Relaxed structures: CaInSn

In CaInSn at 2 GPa, every Sn atom was replaced by Si, Sb or Pb. Each began in the structure of CaInSn, and the atoms and the lattice relaxed at 2 GPa within its symmetry.

CaInSn (P63/mmc), at 2 GPa, relaxed in LDA+SOC (our DFT code):
{"group": "P6_3/mmc", "cell": {"a": 5.007, "c": 6.637}, "sites": [["Ca", "2a", 0, 0, 0], ["In", "2c", "1/3", "2/3", 0.25], ["Sn", "2d", "1/3", "2/3", 0.75]]}

CaInSi (P63/mmc), at 2 GPa, relaxed in r2SCAN (our DFT code):
{"group": "P6_3/mmc", "cell": {"a": 4.745, "c": 6.804}, "sites": [["Ca", "2a", 0, 0, 0], ["In", "2c", "1/3", "2/3", 0.25], ["Si", "2d", "1/3", "2/3", 0.75]]}

CaInSi (P63/mmc), at 2 GPa, relaxed in PBEsol (VASP):
{"group": "P6_3/mmc", "cell": {"a": 4.73, "c": 6.627}, "sites": [["Ca", "2a", 0, 0, 0], ["In", "2c", "1/3", "2/3", 0.25], ["Si", "2d", "1/3", "2/3", 0.75]]}

CaInSi (P63/mmc), at 2 GPa, relaxed in r2SCAN+SOC (our DFT code):
{"group": "P6_3/mmc", "cell": {"a": 4.745, "c": 6.8}, "sites": [["Ca", "2a", 0, 0, 0], ["In", "2c", "1/3", "2/3", 0.25], ["Si", "2d", "1/3", "2/3", 0.75]]}

CaInSi (P63/mmc), at 2 GPa, relaxed in HSE06 (our DFT code):
{"group": "P6_3/mmc", "cell": {"a": 4.818, "c": 6.595}, "sites": [["Ca", "2a", 0, 0, 0], ["In", "2c", "1/3", "2/3", 0.25], ["Si", "2d", "1/3", "2/3", 0.75]]}

CaInSb (P63/mmc), at 2 GPa, relaxed in r2SCAN (our DFT code):
{"group": "P6_3/mmc", "cell": {"a": 5.238, "c": 6.918}, "sites": [["Ca", "2a", 0, 0, 0], ["In", "2c", "1/3", "2/3", 0.25], ["Sb", "2d", "1/3", "2/3", 0.75]]}

CaInSb (P63/mmc), at 2 GPa, relaxed in PBEsol (VASP):
{"group": "P6_3/mmc", "cell": {"a": 5.204, "c": 6.763}, "sites": [["Ca", "2a", 0, 0, 0], ["In", "2c", "1/3", "2/3", 0.25], ["Sb", "2d", "1/3", "2/3", 0.75]]}

CaInSb (P63/mmc), at 2 GPa, relaxed in r2SCAN+SOC (our DFT code):
{"group": "P6_3/mmc", "cell": {"a": 5.238, "c": 6.917}, "sites": [["Ca", "2a", 0, 0, 0], ["In", "2c", "1/3", "2/3", 0.25], ["Sb", "2d", "1/3", "2/3", 0.75]]}

CaInSb (P63/mmc), at 2 GPa, relaxed in HSE06 (our DFT code):
{"group": "P6_3/mmc", "cell": {"a": 5.262, "c": 6.98}, "sites": [["Ca", "2a", 0, 0, 0], ["In", "2c", "1/3", "2/3", 0.25], ["Sb", "2d", "1/3", "2/3", 0.75]]}

CaInPb (P63/mmc), at 2 GPa, relaxed in r2SCAN (our DFT code):
{"group": "P6_3/mmc", "cell": {"a": 5.217, "c": 6.969}, "sites": [["Ca", "2a", 0, 0, 0], ["In", "2c", "1/3", "2/3", 0.25], ["Pb", "2d", "1/3", "2/3", 0.75]]}

CaInPb (P63/mmc), at 2 GPa, relaxed in PBEsol (VASP):
{"group": "P6_3/mmc", "cell": {"a": 5.183, "c": 6.857}, "sites": [["Ca", "2a", 0, 0, 0], ["In", "2c", "1/3", "2/3", 0.25], ["Pb", "2d", "1/3", "2/3", 0.75]]}

CaInPb (P63/mmc), at 2 GPa, relaxed in LDA+SOC (our DFT code):
{"group": "P6_3/mmc", "cell": {"a": 5.117, "c": 6.702}, "sites": [["Ca", "2a", 0, 0, 0], ["In", "2c", "1/3", "2/3", 0.25], ["Pb", "2d", "1/3", "2/3", 0.75]]}

CaInPb (P63/mmc), at 2 GPa, relaxed in r2SCAN+SOC (our DFT code):
{"group": "P6_3/mmc", "cell": {"a": 5.218, "c": 6.933}, "sites": [["Ca", "2a", 0, 0, 0], ["In", "2c", "1/3", "2/3", 0.25], ["Pb", "2d", "1/3", "2/3", 0.75]]}

CaInPb (P63/mmc), at 2 GPa, relaxed in HSE06 (our DFT code):
{"group": "P6_3/mmc", "cell": {"a": 5.29, "c": 6.786}, "sites": [["Ca", "2a", 0, 0, 0], ["In", "2c", "1/3", "2/3", 0.25], ["Pb", "2d", "1/3", "2/3", 0.75]]}
